Relaxed structures: Sr2ZrAlO6

In Sr2ZrAlO6, one Zr atom in 4 was replaced by Ti, Hf or W. All runs used one cell of 40 atoms, in which the atoms and the lattice relaxed.

Sr2ZrAlO6 (Fm-3m), relaxed in HSE06:
{"group": "Fm-3m", "cell": {"a": 7.918}, "sites": [["Al", "4a", 0, 0, 0], ["O", "24e", 0, 0, 0.2393], ["Sr", "8c", 0.25, 0.25, 0.25], ["Zr", "4b", 0, 0, 0.5]]}

Sr2ZrAlO6 (Fm-3m), relaxed in HSEsol:
{"group": "Fm-3m", "cell": {"a": 7.858}, "sites": [["Al", "4a", 0, 0, 0], ["O", "24e", 0, 0, 0.2391], ["Sr", "8c", 0.25, 0.25, 0.25], ["Zr", "4b", 0, 0, 0.5]]}

Ti substituting for Zr in Sr2ZrAlO6 (Fm-3m), 1 in 4, spin-polarized, relaxed in r2SCAN:
{"group": "Pm-3m", "cell": {"a": 7.881}, "sites": [["Al", "1a", 0, 0, 0], ["Al", "3c", 0, 0.5, 0.5], ["O", "6e", 0, 0, 0.239], ["O", "6f", 0.2507, 0.5, 0.5], ["O", "12h", 0, 0.2629, 0.5], ["Sr", "8g", 0.2531, 0.2531, 0.2531], ["Ti", "1b", 0.5, 0.5, 0.5], ["Zr", "3d", 0, 0, 0.5]]}

Ti substituting for Zr in Sr2ZrAlO6 (Fm-3m), 1 in 4, spin-polarized, relaxed in PBEsol (doubtful):
{"group": "Pm-3m", "cell": {"a": 7.854}, "sites": [["Al", "1a", 0, 0, 0], ["Al", "3c", 0, 0.5, 0.5], ["O", "6e", 0, 0, 0.2392], ["O", "6f", 0.2504, 0.5, 0.5], ["O", "12h", 0, 0.2624, 0.5], ["Sr", "8g", 0.2541, 0.2541, 0.2541], ["Ti", "1b", 0.5, 0.5, 0.5], ["Zr", "3d", 0, 0, 0.5]]}

Ti substituting for Zr in Sr2ZrAlO6 (Fm-3m), 1 in 4, spin-polarized, relaxed in HSE06:
{"group": "Pm-3m", "cell": {"a": 7.868}, "sites": [["Al", "1a", 0, 0, 0], ["Al", "3c", 0, 0.5, 0.5], ["O", "6e", 0, 0, 0.2397], ["O", "6f", 0.252, 0.5, 0.5], ["O", "12h", 0, 0.2628, 0.5], ["Sr", "8g", 0.252, 0.252, 0.252], ["Ti", "1b", 0.5, 0.5, 0.5], ["Zr", "3d", 0, 0, 0.5]]}

Ti substituting for Zr in Sr2ZrAlO6 (Fm-3m), 1 in 4, spin-polarized, relaxed in HSEsol:
{"group": "Pm-3m", "cell": {"a": 7.808}, "sites": [["Al", "1a", 0, 0, 0], ["Al", "3c", 0, 0.5, 0.5], ["O", "6e", 0, 0, 0.2394], ["O", "6f", 0.2518, 0.5, 0.5], ["O", "12h", 0, 0.2629, 0.5], ["Sr", "8g", 0.2519, 0.2519, 0.2519], ["Ti", "1b", 0.5, 0.5, 0.5], ["Zr", "3d", 0, 0, 0.5]]}

Hf substituting for Zr in Sr2ZrAlO6 (Fm-3m), 1 in 4, relaxed in r2SCAN:
{"group": "Pm-3m", "cell": {"a": 7.925}, "sites": [["Al", "1a", 0, 0, 0], ["Al", "3c", 0, 0.5, 0.5], ["Hf", "1b", 0.5, 0.5, 0.5], ["O", "6e", 0, 0, 0.2388], ["O", "6f", 0.2401, 0.5, 0.5], ["O", "12h", 0, 0.2614, 0.5], ["Sr", "8g", 0.2503, 0.2503, 0.2503], ["Zr", "3d", 0, 0, 0.5]]}

Hf substituting for Zr in Sr2ZrAlO6 (Fm-3m), 1 in 4, relaxed in PBEsol:
{"group": "Pm-3m", "cell": {"a": 7.9}, "sites": [["Al", "1a", 0, 0, 0], ["Al", "3c", 0, 0.5, 0.5], ["Hf", "1b", 0.5, 0.5, 0.5], ["O", "6e", 0, 0, 0.2391], ["O", "6f", 0.2402, 0.5, 0.5], ["O", "12h", 0, 0.261, 0.5], ["Sr", "8g", 0.2503, 0.2503, 0.2503], ["Zr", "3d", 0, 0, 0.5]]}

Hf substituting for Zr in Sr2ZrAlO6 (Fm-3m), 1 in 4, relaxed in HSE06:
{"group": "Pm-3m", "cell": {"a": 7.915}, "sites": [["Al", "1a", 0, 0, 0], ["Al", "3c", 0, 0.5, 0.5], ["Hf", "1b", 0.5, 0.5, 0.5], ["O", "6e", 0, 0, 0.2393], ["O", "6f", 0.2401, 0.5, 0.5], ["O", "12h", 0, 0.2608, 0.5], ["Sr", "8g", 0.2503, 0.2503, 0.2503], ["Zr", "3d", 0, 0, 0.5]]}

W substituting for Zr in Sr2ZrAlO6 (Fm-3m), 1 in 4, relaxed in r2SCAN:
{"group": "R-3", "cell": {"a": 11.147, "c": 13.651}, "sites": [["Al", "3a", 0, 0, 0], ["Al", "9e", 0, 0.5, 0], ["O", "18f", 0.0083, 0.2515, 0.2553], ["O", "18f", 0.0099, 0.7523, 0.2538], ["O", "18f", 0.0772, 0.9147, 0.4187], ["O", "18f", 0.0783, 0.1594, 0.9203], ["Sr", "6c", 0, 0, 0.2497], ["Sr", "18f", 0.0006, 0.5003, 0.7499], ["W", "3b", 0, 0, 0.5], ["Zr", "9d", 0, 0.5, 0.5]]}

W substituting for Zr in Sr2ZrAlO6 (Fm-3m), 1 in 4, relaxed in PBEsol:
{"group": "R-3", "cell": {"a": 11.116, "c": 13.589}, "sites": [["Al", "3a", 0, 0, 0], ["Al", "9e", 0, 0.5, 0], ["O", "18f", 0.0057, 0.2425, 0.2575], ["O", "18f", 0.0123, 0.7459, 0.2508], ["O", "18f", 0.0652, 0.9029, 0.4185], ["O", "18f", 0.0747, 0.1596, 0.9202], ["Sr", "6c", 0, 0, 0.2505], ["Sr", "18f", 0.002, 0.5007, 0.7504], ["W", "3b", 0, 0, 0.5], ["Zr", "9d", 0, 0.5, 0.5]]}

W substituting for Zr in Sr2ZrAlO6 (Fm-3m), 1 in 4, relaxed in HSE06:
{"group": "R-3", "cell": {"a": 11.129, "c": 13.63}, "sites": [["Al", "3a", 0, 0, 0], ["Al", "9e", 0, 0.5, 0], ["O", "18f", 0.008, 0.756, 0.2552], ["O", "18f", 0.0096, 0.2568, 0.2537], ["O", "18f", 0.0775, 0.162, 0.419], ["O", "18f", 0.0791, 0.9194, 0.9201], ["Sr", "6c", 0, 0, 0.2498], ["Sr", "18f", 0.0003, 0.5001, 0.7499], ["W", "3b", 0, 0, 0.5], ["Zr", "9d", 0, 0.5, 0.5]]}
